Relaxed structures: NaAg3ZrSe4

In NaAg3ZrSe4, every Ag atom was replaced by Li, K or Au. Each began in the structure of NaAg3ZrSe4, and the atoms and the lattice relaxed within its symmetry.

NaAg3ZrSe4 (P-43m), relaxed in WC (SIESTA):
{"group": "P-43m", "cell": {"a": 6.284}, "sites": [["Ag", "3c", 0, 0.5, 0.5], ["Na", "1a", 0, 0, 0], ["Se", "4e", 0.2648, 0.2648, 0.2648], ["Zr", "1b", 0.5, 0.5, 0.5]]}

NaLi3ZrSe4 (P-43m), relaxed in PBEsol (our DFT code):
{"group": "P-43m", "cell": {"a": 6.252}, "sites": [["Li", "3c", 0, 0.5, 0.5], ["Na", "1a", 0, 0, 0], ["Se", "4e", 0.2697, 0.2697, 0.2697], ["Zr", "1b", 0.5, 0.5, 0.5]]}

NaLi3ZrSe4 (P-43m), relaxed in WC (SIESTA):
{"group": "P-43m", "cell": {"a": 6.306}, "sites": [["Li", "3c", 0, 0.5, 0.5], ["Na", "1a", 0, 0, 0], ["Se", "4e", 0.2706, 0.2706, 0.2706], ["Zr", "1b", 0.5, 0.5, 0.5]]}

NaK3ZrSe4 (P-43m), unstable to distortion according to a learned potential, relaxed in PBEsol (our DFT code):
{"group": "P-43m", "cell": {"a": 7.629}, "sites": [["K", "3c", 0, 0.5, 0.5], ["Na", "1a", 0, 0, 0], ["Se", "4e", 0.3077, 0.3077, 0.3077], ["Zr", "1b", 0.5, 0.5, 0.5]]}

NaK3ZrSe4 (P-43m), unstable to distortion according to a learned potential, relaxed in WC (SIESTA):
{"group": "P-43m", "cell": {"a": 7.601}, "sites": [["K", "3c", 0, 0.5, 0.5], ["Na", "1a", 0, 0, 0], ["Se", "4e", 0.3062, 0.3062, 0.3062], ["Zr", "1b", 0.5, 0.5, 0.5]]}

NaAu3ZrSe4 (P-43m), relaxed in PBEsol (our DFT code):
{"group": "P-43m", "cell": {"a": 6.171}, "sites": [["Au", "3c", 0, 0.5, 0.5], ["Na", "1a", 0, 0, 0], ["Se", "4e", 0.2616, 0.2616, 0.2616], ["Zr", "1b", 0.5, 0.5, 0.5]]}

NaAu3ZrSe4 (P-43m), relaxed in WC (SIESTA):
{"group": "P-43m", "cell": {"a": 6.233}, "sites": [["Au", "3c", 0, 0.5, 0.5], ["Na", "1a", 0, 0, 0], ["Se", "4e", 0.2614, 0.2614, 0.2614], ["Zr", "1b", 0.5, 0.5, 0.5]]}

NaK3ZrSe4 (P-43m), held on the lattice of NaAg3ZrSe4, relaxed in r2SCAN (our DFT code):
{"group": "P-43m", "cell": {"a": 6.314}, "sites": [["K", "3c", 0, 0.5, 0.5], ["Na", "1a", 0, 0, 0], ["Se", "4e", 0.2608, 0.2608, 0.2608], ["Zr", "1b", 0.5, 0.5, 0.5]]}

NaK3ZrSe4 (P-43m), held on the lattice of NaAg3ZrSe4, relaxed in PBEsol (our DFT code):
{"group": "P-43m", "cell": {"a": 6.227}, "sites": [["K", "3c", 0, 0.5, 0.5], ["Na", "1a", 0, 0, 0], ["Se", "4e", 0.2586, 0.2586, 0.2586], ["Zr", "1b", 0.5, 0.5, 0.5]]}

NaK3ZrSe4 (P-43m), held on the lattice of NaAg3ZrSe4, relaxed in WC (SIESTA):
{"group": "P-43m", "cell": {"a": 6.284}, "sites": [["K", "3c", 0, 0.5, 0.5], ["Na", "1a", 0, 0, 0], ["Se", "4e", 0.2608, 0.2608, 0.2608], ["Zr", "1b", 0.5, 0.5, 0.5]]}
